Crystal record: PbZn2Ge2 (I4/mmm)

This crystal was modelled from SrZn2Ge2 (I4/mmm) by replacing Sr by Pb.

Method
Structure relaxed by r2SCAN in our DFT code. Relaxed separately: the machine-learned potential SevenNet-0.

Computing times, on virtual CPUs of a shared Intel Xeon (Granite Rapids) server
Method | k-points | One run
r2SCAN (our DFT code) | 9×9×9 | 79 s on 1 CPU
r2SCAN (VASP) | 9×9×9 | not given
r2SCAN+rVV10 (VASP) | 9×9×9 | not given
SevenNet-0 | n/a | under 1 s on 1 CPU
One run is the wall time to compute the 5-atom cell from scratch, at fixed geometry with those k-points, plus any analysis of its bands, orbitals and charges, which differs between methods.

A machine-learned potential finds that this structure, once disturbed, distorts and gains at least 17 meV per atom. The density of states is a broadened average over interpolated bands, and can be 20% or more from the value at the Fermi level itself.

Structure
The crystal is tetragonal (I4/mmm). Its primitive cell in JSON:
{"lattice_angstrom": [[0.0, 0.0, 4.3641], [-4.3641, 0.0, 0.0], [2.182, -5.321, 2.182]], "species": ["Zn", "Zn", "Ge", "Ge", "Pb"], "fractional": [[0.25, 0.25, 0.5], [0.75, 0.75, 0.5], [0.6175, 0.3825, 0.765], [0.3825, 0.6175, 0.235], [0.0, 0.0, 0.0]]}

Properties
Property | r2SCAN | SevenNet-0
Formation energy (eV/atom) | 0.149 | 0.090
Volume per atom (Å³) | 20.27 | 20.96
Density of states at E_F (states/eV per atom) | 0.26 | n/a

It has no band gap in r2SCAN.

Stability
At 0 K, SevenNet-0 finds it unstable, with imaginary vibration at the zone centre (down to 46i cm⁻¹). In r2SCAN it is unstable against its elements.